Relaxed structures: PbS

A uniaxial stress strained PbS along [001]. Positive strain is tensile. The atoms and the rest of the lattice relaxed, so that the only stress is the imposed one.

PbS (Fm-3m), -1.5% uniaxial strain along [001], relaxed in PBEsol (ABINIT):
{"group": "I4/mmm", "cell": {"a": 4.181, "c": 5.816}, "sites": [["Pb", "2a", 0, 0, 0], ["S", "2b", 0, 0, 0.5]]}

PbS (Fm-3m), -0.75% uniaxial strain along [001], relaxed in PBEsol (ABINIT):
{"group": "I4/mmm", "cell": {"a": 4.178, "c": 5.86}, "sites": [["Pb", "2a", 0, 0, 0], ["S", "2b", 0, 0, 0.5]]}

PbS (Fm-3m), +0.75% uniaxial strain along [001], relaxed in PBEsol (ABINIT):
{"group": "I4/mmm", "cell": {"a": 4.172, "c": 5.949}, "sites": [["Pb", "2a", 0, 0, 0], ["S", "2b", 0, 0, 0.5]]}

PbS (Fm-3m), +1.5% uniaxial strain along [001], relaxed in PBEsol (ABINIT):
{"group": "I4/mmm", "cell": {"a": 4.169, "c": 5.993}, "sites": [["Pb", "2a", 0, 0, 0], ["S", "2b", 0, 0, 0.5]]}

PbS (Fm-3m), +1.5% uniaxial strain along [001], other dimensions held, relaxed in PBEsol (ABINIT):
{"group": "I4/mmm", "cell": {"a": 4.175, "c": 5.993}, "sites": [["Pb", "2a", 0, 0, 0], ["S", "2b", 0, 0, 0.5]]}
